Relaxed structures: Au3Ag7In2

One point defect at a time was put into Au3Ag7In2: Au-on-Ag antisite (site 3 of 7); In vacancy (next to 6 Ag and 6 In); In vacancy (next to 3 Ag, 3 Au and 6 In). The perfect cell has 48 atoms. Its lattice was held, and the atoms relaxed.

Au3Ag7In2 (P3m1), relaxed in r2SCAN+rVV10:
{"group": "P3m1", "cell": {"a": 2.98, "c": 28.058}, "sites": [["Ag", "1a", 0, 0, 0.1679], ["Ag", "1a", 0, 0, 0.3317], ["Ag", "1a", 0, 0, 0.6683], ["Ag", "1b", "1/3", "2/3", 0.0871], ["Ag", "1b", "1/3", "2/3", 0.7498], ["Ag", "1c", "2/3", "1/3", 0.5871], ["Ag", "1c", "2/3", "1/3", 0.9133], ["Au", "1a", 0, 0, 0.8317], ["Au", "1b", "1/3", "2/3", 0.4133], ["Au", "1c", "2/3", "1/3", 0.2501], ["In", "1a", 0, 0, 0.4997], ["In", "1a", 0, 0, 0]]}

A neutral Au-on-Ag antisite (site 3 of 7) in Au3Ag7In2 (P3m1), 48-atom cell, relaxed in r2SCAN:
{"group": "P3m1", "cell": {"a": 6.004, "c": 28.219}, "sites": [["Ag", "1a", 0, 0, 0.1682], ["Ag", "1a", 0, 0, 0.3316], ["Ag", "1b", "1/3", "2/3", 0.0873], ["Ag", "1b", "1/3", "2/3", 0.7502], ["Ag", "1c", "2/3", "1/3", 0.5867], ["Ag", "1c", "2/3", "1/3", 0.9133], ["Ag", "3d", 0.0001, 0.5, 0.6683], ["Ag", "3d", 0.0002, 0.5001, 0.3318], ["Ag", "3d", 0.1668, 0.3335, 0.5871], ["Ag", "3d", 0.1668, 0.3336, 0.9131], ["Ag", "3d", 0.333, 0.1665, 0.0873], ["Ag", "3d", 0.333, 0.1665, 0.7498], ["Ag", "3d", 0.5001, 0.0002, 0.1681], ["Au", "1a", 0, 0, 0.6681], ["Au", "1a", 0, 0, 0.8317], ["Au", "1b", "1/3", "2/3", 0.4134], ["Au", "1c", "2/3", "1/3", 0.2503], ["Au", "3d", 0.1668, 0.3336, 0.2503], ["Au", "3d", 0.3333, 0.1666, 0.4133], ["Au", "3d", 0.5003, 0.0006, 0.8316], ["In", "1a", 0, 0, 0.4994], ["In", "1a", 0, 0, 0.9997], ["In", "3d", 0.0001, 0.5, 0.4995], ["In", "3d", 0.5, 0, 0]]}

A neutral Au-on-Ag antisite (site 3 of 7) in Au3Ag7In2 (P3m1), 48-atom cell, relaxed in PBEsol:
{"group": "P3m1", "cell": {"a": 5.925, "c": 27.952}, "sites": [["Ag", "1a", 0, 0, 0.1678], ["Ag", "1a", 0, 0, 0.3314], ["Ag", "1b", "1/3", "2/3", 0.0869], ["Ag", "1b", "1/3", "2/3", 0.7502], ["Ag", "1c", "2/3", "1/3", 0.5869], ["Ag", "1c", "2/3", "1/3", 0.9136], ["Ag", "3d", 0, 0.5, 0.6684], ["Ag", "3d", 0.0001, 0.5001, 0.3315], ["Ag", "3d", 0.1667, 0.3335, 0.5871], ["Ag", "3d", 0.1668, 0.3336, 0.9135], ["Ag", "3d", 0.333, 0.1665, 0.7499], ["Ag", "3d", 0.3331, 0.1665, 0.0868], ["Ag", "3d", 0.5001, 0.0001, 0.1678], ["Au", "1a", 0, 0, 0.6683], ["Au", "1a", 0, 0, 0.8318], ["Au", "1b", "1/3", "2/3", 0.4134], ["Au", "1c", "2/3", "1/3", 0.2499], ["Au", "3d", 0.1667, 0.3335, 0.2499], ["Au", "3d", 0.3333, 0.1667, 0.4132], ["Au", "3d", 0.5002, 0.0004, 0.8317], ["In", "1a", 0, 0, 0.5], ["In", "1a", 0, 0, 0.9999], ["In", "3d", 0, 0.5, 0.5], ["In", "3d", 0.5, 0, 0.0001]]}

A neutral Au-on-Ag antisite (site 3 of 7) in Au3Ag7In2 (P3m1), 48-atom cell, relaxed in r2SCAN+rVV10:
{"group": "P3m1", "cell": {"a": 5.959, "c": 28.058}, "sites": [["Ag", "1a", 0, 0, 0.168], ["Ag", "1a", 0, 0, 0.3317], ["Ag", "1b", "1/3", "2/3", 0.0871], ["Ag", "1b", "1/3", "2/3", 0.7501], ["Ag", "1c", "2/3", "1/3", 0.5867], ["Ag", "1c", "2/3", "1/3", 0.9135], ["Ag", "3d", 0, 0.5, 0.6683], ["Ag", "3d", 0.0001, 0.5001, 0.3318], ["Ag", "3d", 0.1668, 0.3336, 0.587], ["Ag", "3d", 0.1668, 0.3336, 0.9133], ["Ag", "3d", 0.333, 0.1665, 0.0871], ["Ag", "3d", 0.3331, 0.1666, 0.7498], ["Ag", "3d", 0.5001, 0.0002, 0.168], ["Au", "1a", 0, 0, 0.6682], ["Au", "1a", 0, 0, 0.8317], ["Au", "1b", "1/3", "2/3", 0.4135], ["Au", "1c", "2/3", "1/3", 0.2502], ["Au", "3d", 0.1668, 0.3335, 0.2501], ["Au", "3d", 0.3333, 0.1666, 0.4134], ["Au", "3d", 0.5002, 0.0005, 0.8316], ["In", "1a", 0, 0, 0.4996], ["In", "1a", 0, 0, 0.9997], ["In", "3d", 0, 0.5, 0.4997], ["In", "3d", 0.5, 0, 0]]}

A neutral In vacancy (next to 6 Ag and 6 In) in Au3Ag7In2 (P3m1), 48-atom cell, relaxed in r2SCAN:
{"group": "P3m1", "cell": {"a": 6.004, "c": 28.219}, "sites": [["Ag", "1a", 0, 0, 0.5876], ["Ag", "1a", 0, 0, 0.9146], ["Ag", "1b", "1/3", "2/3", 0.1661], ["Ag", "1b", "1/3", "2/3", 0.3306], ["Ag", "1b", "1/3", "2/3", 0.6695], ["Ag", "1c", "2/3", "1/3", 0.0855], ["Ag", "1c", "2/3", "1/3", 0.7513], ["Ag", "3d", 0.0001, 0.5001, 0.5877], ["Ag", "3d", 0.0033, 0.5016, 0.9161], ["Ag", "3d", 0.1669, 0.3337, 0.7515], ["Ag", "3d", 0.1685, 0.3371, 0.0846], ["Ag", "3d", 0.333, 0.1665, 0.1665], ["Ag", "3d", 0.3331, 0.1666, 0.3306], ["Ag", "3d", 0.3332, 0.1666, 0.6695], ["Au", "1a", 0, 0, 0.2485], ["Au", "1b", "1/3", "2/3", 0.8343], ["Au", "1c", "2/3", "1/3", 0.4124], ["Au", "3d", 0.0001, 0.5, 0.2487], ["Au", "3d", 0.1669, 0.3337, 0.4125], ["Au", "3d", 0.3344, 0.1672, 0.8334], ["In", "1b", "1/3", "2/3", 0.4994], ["In", "3d", 0.3332, 0.1666, 0.9999], ["In", "3d", 0.3334, 0.1667, 0.4993]]}

A neutral In vacancy (next to 6 Ag and 6 In) in Au3Ag7In2 (P3m1), 48-atom cell, relaxed in PBEsol:
{"group": "P3m1", "cell": {"a": 5.925, "c": 27.952}, "sites": [["Ag", "1a", 0, 0, 0.1659], ["Ag", "1a", 0, 0, 0.3303], ["Ag", "1a", 0, 0, 0.6696], ["Ag", "1b", "1/3", "2/3", 0.0852], ["Ag", "1b", "1/3", "2/3", 0.7513], ["Ag", "1c", "2/3", "1/3", 0.5877], ["Ag", "1c", "2/3", "1/3", 0.9149], ["Ag", "3d", 0.1651, 0.3303, 0.9161], ["Ag", "3d", 0.1666, 0.3332, 0.5878], ["Ag", "3d", 0.3299, 0.165, 0.0843], ["Ag", "3d", 0.3331, 0.1666, 0.7515], ["Ag", "3d", 0.5, 0.0001, 0.3304], ["Ag", "3d", 0.5001, 0.0001, 0.6696], ["Ag", "3d", 0.5003, 0.0005, 0.1662], ["Au", "1a", 0, 0, 0.8341], ["Au", "1b", "1/3", "2/3", 0.4125], ["Au", "1c", "2/3", "1/3", 0.2484], ["Au", "3d", 0.001, 0.5005, 0.8334], ["Au", "3d", 0.1667, 0.3334, 0.2484], ["Au", "3d", 0.333, 0.1665, 0.4125], ["In", "1a", 0, 0, 0.5], ["In", "3d", 0, 0.5, 0.4999], ["In", "3d", 0.5001, 0.0001, 0]]}

A neutral In vacancy (next to 6 Ag and 6 In) in Au3Ag7In2 (P3m1), 48-atom cell, relaxed in r2SCAN+rVV10:
{"group": "P3m1", "cell": {"a": 5.959, "c": 28.058}, "sites": [["Ag", "1a", 0, 0, 0.166], ["Ag", "1a", 0, 0, 0.3306], ["Ag", "1a", 0, 0, 0.6695], ["Ag", "1b", "1/3", "2/3", 0.0854], ["Ag", "1b", "1/3", "2/3", 0.7512], ["Ag", "1c", "2/3", "1/3", 0.5875], ["Ag", "1c", "2/3", "1/3", 0.9148], ["Ag", "3d", 0.1649, 0.3298, 0.9163], ["Ag", "3d", 0.1666, 0.3332, 0.5877], ["Ag", "3d", 0.3294, 0.1647, 0.0843], ["Ag", "3d", 0.333, 0.1665, 0.7514], ["Ag", "3d", 0.5001, 0.0002, 0.3306], ["Ag", "3d", 0.5001, 0.0002, 0.6694], ["Ag", "3d", 0.5003, 0.0005, 0.1663], ["Au", "1a", 0, 0, 0.8342], ["Au", "1b", "1/3", "2/3", 0.4126], ["Au", "1c", "2/3", "1/3", 0.2485], ["Au", "3d", 0.0012, 0.5006, 0.8334], ["Au", "3d", 0.1667, 0.3333, 0.2486], ["Au", "3d", 0.333, 0.1665, 0.4126], ["In", "1a", 0, 0, 0.4996], ["In", "3d", 0, 0.5, 0.4995], ["In", "3d", 0.5001, 0.0001, 0.9999]]}

A neutral In vacancy (next to 3 Ag, 3 Au and 6 In) in Au3Ag7In2 (P3m1), 48-atom cell, relaxed in r2SCAN:
{"group": "P3", "cell": {"a": 6.004, "c": 28.219}, "sites": [["Ag", "1a", 0, 0, 0.583], ["Ag", "1a", 0, 0, 0.9131], ["Ag", "1b", "1/3", "2/3", 0.1686], ["Ag", "1b", "1/3", "2/3", 0.3312], ["Ag", "1b", "1/3", "2/3", 0.6687], ["Ag", "1c", "2/3", "1/3", 0.0875], ["Ag", "1c", "2/3", "1/3", 0.7491], ["Ag", "3d", 0.0001, 0.4994, 0.9133], ["Ag", "3d", 0.0028, 0.4889, 0.5872], ["Ag", "3d", 0.1641, 0.3327, 0.7497], ["Ag", "3d", 0.1662, 0.3334, 0.0874], ["Ag", "3d", 0.3304, 0.1698, 0.6677], ["Ag", "3d", 0.3328, 0.1679, 0.1685], ["Ag", "3d", 0.3372, 0.1763, 0.3325], ["Au", "1a", 0, 0, 0.2511], ["Au", "1b", "1/3", "2/3", 0.8315], ["Au", "1c", "2/3", "1/3", 0.419], ["Au", "3d", 0.1481, 0.3372, 0.4129], ["Au", "3d", 0.3339, 0.1684, 0.8315], ["Au", "3d", 0.4967, 0.0011, 0.2505], ["In", "1b", "1/3", "2/3", 0.0001], ["In", "3d", 0.3324, 0.2901, 0.4992], ["In", "3d", 0.3334, 0.1671, 0]]}

A neutral In vacancy (next to 3 Ag, 3 Au and 6 In) in Au3Ag7In2 (P3m1), 48-atom cell, relaxed in PBEsol:
{"group": "P3", "cell": {"a": 5.925, "c": 27.952}, "sites": [["Ag", "1a", 0, 0, 0.5829], ["Ag", "1a", 0, 0, 0.9135], ["Ag", "1b", "1/3", "2/3", 0.1682], ["Ag", "1b", "1/3", "2/3", 0.331], ["Ag", "1b", "1/3", "2/3", 0.669], ["Ag", "1c", "2/3", "1/3", 0.087], ["Ag", "1c", "2/3", "1/3", 0.7493], ["Ag", "3d", 0.0001, 0.4996, 0.9136], ["Ag", "3d", 0.0021, 0.4866, 0.5876], ["Ag", "3d", 0.1643, 0.3327, 0.7499], ["Ag", "3d", 0.1664, 0.3334, 0.087], ["Ag", "3d", 0.3302, 0.1703, 0.668], ["Ag", "3d", 0.3329, 0.1674, 0.1682], ["Ag", "3d", 0.3371, 0.1753, 0.3321], ["Au", "1a", 0, 0, 0.2507], ["Au", "1b", "1/3", "2/3", 0.8317], ["Au", "1c", "2/3", "1/3", 0.4185], ["Au", "3d", 0.1488, 0.3357, 0.4127], ["Au", "3d", 0.3339, 0.1679, 0.8317], ["Au", "3d", 0.4977, 0.0008, 0.2502], ["In", "1b", "1/3", "2/3", 0.0001], ["In", "3d", 0.3327, 0.2993, 0.4998], ["In", "3d", 0.3334, 0.1669, 0.0001]]}

A neutral In vacancy (next to 3 Ag, 3 Au and 6 In) in Au3Ag7In2 (P3m1), 48-atom cell, relaxed in r2SCAN+rVV10:
{"group": "P3", "cell": {"a": 5.959, "c": 28.058}, "sites": [["Ag", "1a", 0, 0, 0.5829], ["Ag", "1a", 0, 0, 0.9133], ["Ag", "1b", "1/3", "2/3", 0.1684], ["Ag", "1b", "1/3", "2/3", 0.3312], ["Ag", "1b", "1/3", "2/3", 0.6687], ["Ag", "1c", "2/3", "1/3", 0.0873], ["Ag", "1c", "2/3", "1/3", 0.7491], ["Ag", "3d", 0.0001, 0.4995, 0.9134], ["Ag", "3d", 0.0028, 0.4872, 0.5871], ["Ag", "3d", 0.164, 0.3327, 0.7496], ["Ag", "3d", 0.1663, 0.3334, 0.0872], ["Ag", "3d", 0.3305, 0.1705, 0.6677], ["Ag", "3d", 0.3328, 0.1677, 0.1684], ["Ag", "3d", 0.3371, 0.1759, 0.3325], ["Au", "1a", 0, 0, 0.251], ["Au", "1b", "1/3", "2/3", 0.8315], ["Au", "1c", "2/3", "1/3", 0.4189], ["Au", "3d", 0.1484, 0.3368, 0.4131], ["Au", "3d", 0.3339, 0.1682, 0.8315], ["Au", "3d", 0.4971, 0.0009, 0.2505], ["In", "1b", "1/3", "2/3", 0.0001], ["In", "3d", 0.3325, 0.2912, 0.4995], ["In", "3d", 0.3334, 0.1671, 0.0001]]}
